Relaxed structures: InBi

The outermost plane of Bi on both faces of a (100) film of InBi was replaced by P, As or Sb. The film has 10 atoms in its cell. They relaxed, at the in-plane lattice that an earlier step gave it.

A (100) film of InBi, about 12 Å thick, relaxed in PBEsol (VASP):
10
Lattice="4.8967 0 0 0 4.8713 0 0 0 22.7935" pbc="T T F"
In 2.448 4.803 6.541
Bi 0 2.932 6.625
Bi 2.448 2.059 8.847
In 0 0.011 9.021
In 2.448 0.011 11.397
Bi 0 2.784 11.397
In 0 0.011 13.773
Bi 2.448 2.059 13.947
Bi 0 2.932 16.168
In 2.448 4.803 16.252

A (100) film of InBi, about 12 Å thick, relaxed in WC (SIESTA):
10
Lattice="4.8967 0 0 0 4.8713 0 0 0 22.7935" pbc="T T F"
In 2.448 4.841 6.467
Bi 0 2.902 6.601
Bi 2.448 2.088 8.825
In 0 0.003 9.015
In 2.448 0.003 11.397
Bi 0 2.735 11.397
In 0 0.003 13.779
Bi 2.448 2.088 13.968
Bi 0 2.902 16.192
In 2.448 4.841 16.327

A (100) film of InBi, about 12 Å thick, with P for the outermost Bi, relaxed in WC (SIESTA):
10
Lattice="4.8967 0 0 0 4.8713 0 0 0 22.7099" pbc="T T F"
In 2.448 4.417 6.675
P 0 3.28 6.876
Bi 2.448 1.911 8.783
In 0 0.051 8.93
In 2.448 0.066 11.355
Bi 0 3.02 11.355
In 0 0.051 13.779
Bi 2.448 1.911 13.927
P 0 3.28 15.834
In 2.448 4.417 16.034

A (100) film of InBi, about 12 Å thick, with As for the outermost Bi, relaxed in WC (SIESTA):
10
Lattice="4.8967 0 0 0 4.8713 0 0 0 22.7099" pbc="T T F"
In 2.448 4.52 6.626
As 0 3.199 6.784
Bi 2.448 1.935 8.784
In 0 0.034 8.938
In 2.448 0.055 11.355
Bi 0 2.975 11.355
In 0 0.034 13.772
Bi 2.448 1.935 13.926
As 0 3.199 15.926
In 2.448 4.52 16.084

A (100) film of InBi, about 12 Å thick, with Sb for the outermost Bi, relaxed in PBEsol (VASP):
10
Lattice="4.8967 0 0 0 4.8713 0 0 0 22.7099" pbc="T T F"
In 2.448 4.709 6.544
Sb 0 3.038 6.636
Bi 2.448 1.996 8.807
In 0 0.015 8.968
In 2.448 0.023 11.355
Bi 0 2.867 11.355
In 0 0.015 13.742
Bi 2.448 1.996 13.903
Sb 0 3.038 16.074
In 2.448 4.709 16.166

A (100) film of InBi, about 12 Å thick, with Sb for the outermost Bi, relaxed in WC (SIESTA):
10
Lattice="4.8967 0 0 0 4.8713 0 0 0 22.7099" pbc="T T F"
In 2.448 4.755 6.463
Sb 0 3.003 6.621
Bi 2.448 2.044 8.778
In 0 0.006 8.972
In 2.448 0.011 11.355
Bi 0 2.778 11.355
In 0 0.006 13.738
Bi 2.448 2.044 13.932
Sb 0 3.003 16.089
In 2.448 4.755 16.247
